TaCoP (Pnma)

The starting structure is Materials Project mp-1095553.

VASP relaxed the atoms and the lattice in PBE, with PBE PAW potentials (P, Co, Ta_pv), a 520 eV cutoff, Gaussian smearing of 0.1 eV and 5×7×4 k-points along the computed cell's own vectors. The spins are collinear and spin–orbit coupling is left out, so no moment has an orbital part. An atom's moment is the part within a sphere round it, so the atoms' moments needn't add up to the cell's.

Computing times, on virtual CPUs of a shared Intel Xeon server
Method | k-points | Work | Runs | Total CPU time
PBE (VASP) | 5×7×4 | 1 cell of 12 atoms, relaxed | 5 | 2.8 h
A total includes any relaxation, mostly from another method's geometry, and further runs for band edges, spin states, other properties or references, whose cells and meshes can differ.

The PBE formation energy is against the pure elements, each relaxed by the same method, and has no fitted corrections. In a test on known compounds, such values lay typically 0.05 eV per atom from measured enthalpies, and over 0.18 in one case of ten. It doesn't show whether the crystal is stable against other compounds.

The crystal is orthorhombic (Pnma). Its 12-atom cell in fractional coordinates:
a, b, c = 6.11, 3.596, 6.954 Å; α, β, γ = 90°, 90°, 90°
P 0.2786 0.25 0.3789
P 0.7786 0.25 0.1211
P 0.7214 0.75 0.6211
P 0.2214 0.75 0.8789
Co 0.1478 0.25 0.0633
Co 0.6478 0.25 0.4367
Co 0.8522 0.75 0.9367
Co 0.3522 0.75 0.5633
Ta 0.0253 0.25 0.672
Ta 0.5253 0.25 0.828
Ta 0.9747 0.75 0.328
Ta 0.4747 0.75 0.172

Spin moments in μB, in the same order of atoms:
PBE: 0.00 0.00 0.00 0.00 0.00 0.00 0.00 0.00 0.00 0.00 0.00 0.00

Net spin moment of the 12-atom cell: PBE gives 0.00 μB
Formation energy: PBE gives −0.834 eV/atom
Volume: PBE gives 12.73 Å³ per atom

In PBE the state given has no atom with a moment of 0.1 μB or more, and no gap or one of under 0.1 eV. Its spins started with sizes of 2.5 μB on Co. The crystal was first relaxed from a start with parallel spins, and two other patterns of signs were then tried at that geometry. Both ended with much the same moments as the first. An order that wasn't tried may lie lower. The relaxation kept the symmetry of the atoms and their starting spins. Any distortions of under 0.02 Å were then averaged out.